La4AlFe3O12 (Im-3m)

This crystal was derived from LaAlO3 (Pm-3m) by replacing 75% of the Al by Fe in an ordered pattern.

How was it computed?
The geometry is from PBE (VASP, 520 eV cutoff) under symmetry constraints. Values from the machine-learned potential PET-OMat-S follow a separate relaxation.

Computing times, on virtual CPUs of a shared server
Method | k-points | One run
PBE (VASP) | 6×6×6 | 3 min on 8 CPUs
PET-OMat-S | n/a | under 1 s on 1 CPU
One run is the wall time to compute the 20-atom cell from scratch, at fixed geometry with those k-points, plus any analysis of its bands, orbitals and charges, which differs between methods.

A machine-learned potential finds that this structure, once disturbed, distorts and gains at least 33 meV per atom. The density of states is a broadened average over interpolated bands, and can be 20% or more from the value at the Fermi level itself. PBE often misses the gap of magnetic compounds like this one. Bulk La4AlFe3O12 was computed with parallel spins. At its relaxed geometry under PBE, one antiparallel start ends about 175 meV per magnetic atom higher, and no other order was tried.

What does the calculation predict?
Property | PBE | PET-OMat-S
Formation energy (eV/atom) | −2.585 | n/a
Spin moment per atom (μB) | 0.46 | n/a
Volume per atom (Å³) | 11.48 | 11.93
Bulk modulus (GPa) | n/a | 79
Density of states within 0.4 eV of E_F (states/eV per atom) | 0.41 | n/a

It has no band gap in PBE, and the states at the Fermi level are mainly Fe d. Local-orbital PBE in the program CP2K has no result, as it didn't converge within the allowed steps.

What is known of its stability?
At 0 K, PET-OMat-S finds it unstable, with imaginary vibration at the zone centre (down to 181i cm⁻¹).

Where are the atoms?
The crystal is cubic, Im-3m (No. 229), with a = 7.715 Å. Its sites are O 12d (0, 1/4, 1/2), 12e (0, 0, 0.245); Fe 6b (0, 0, 1/2); Al 2a (0, 0, 0); La 8c (1/4, 1/4, 1/4).